Tetragonal HfRh2Zn from first principles

This crystal was built from HfIr2Zn (P4/mmm) by replacing Ir by Rh.

How was it computed?
Our DFT code relaxed the cell in r2SCAN, with our DFT code's soft PAW datasets, plane waves to 500 eV, Gaussian smearing of 0.1 eV. A copy was also relaxed with the hybrid HSE06 (our DFT code).

Computing times, on virtual CPUs of a shared AMD EPYC server
Method | k-points | One run
r2SCAN (our DFT code) | 8×8×10 | 35 s on 1 CPU
OFR2 (VASP) | 8×8×10 | not given
r2SCAN+SOC (our DFT code) | 8×8×10 | 80 s on 1 CPU
HSE06 (our DFT code) | 7×7×8 | 52 s on 2 CPUs
HSEsol+SOC (our DFT code) | 7×7×8 | 1.8 min on 8 CPUs
One run is the wall time to compute the 4-atom cell from scratch, at fixed geometry with those k-points, plus any analysis of its bands, orbitals and charges, which differs between methods.

The plasma energy is the unscreened one, from the bands' slopes on the Fermi surface, which was sampled on a fine grid of its own, and not on the k-mesh. It is not the plasmon's energy, which is shifted by transitions between bands. Among metals that have been measured, Drude fits to optical data mostly come within 10% of such values for simple and noble metals. They are up to about 40% lower for transition metals and their compounds, and lower still for strongly correlated ones. The mean over directions is a root mean square. Spin-orbit coupling can matter with Hf: in tests on metals with 5d elements, it lowered the plasma energy by 5% typically and 17% at most. The resistivity is only the part that phonons cause in a perfect, ordered crystal, by the Boltzmann equation with harmonic phonons and no thermal expansion. In tests, half of 74 compounds measured 1.1 to 2 times r2SCAN's value, or 1.2 to 2.1 times PBEsol's, in part from their defects. A quarter measured more, carbides often several times as much, and a few about a third less than was computed. Spin-orbit coupling is left out, and can matter with Hf: in tests with Ta, W, Re, Ir and Pt, leaving it out put the resistivity 4 to 36% low. The mean over directions is the inverse of the mean conductivity, and is near a polycrystal's value. HSE06 tends to make a metal's bands too wide and its moments too large, so a GGA is often nearer to measurement.

Where are the atoms?
The crystal is tetragonal (P4/mmm). Its primitive cell in fractional coordinates:
a, b, c = 4.206, 4.206, 3.394 Å; α, β, γ = 90°, 90°, 90°
Zn 0.5 0.5 0
Hf 0 0 0
Rh 0 0.5 0.5
Rh 0.5 0 0.5

What does the calculation predict?
Formation energy (eV/atom): r2SCAN gives −0.879, HSE06 gives −1.022
Volume per atom (Å³): r2SCAN gives 15.01, HSE06 gives 15.05
Resistivity from phonons at 300 K (mean over directions), in μΩ cm: r2SCAN gives 12.6
Drude plasma energy (mean over directions), in eV: r2SCAN gives 2.92

It has no band gap in r2SCAN. It has none in HSE06 or HSEsol+SOC either.

What is known of its stability?
At 0 K, r2SCAN finds no imaginary vibration in a supercell of 144 atoms.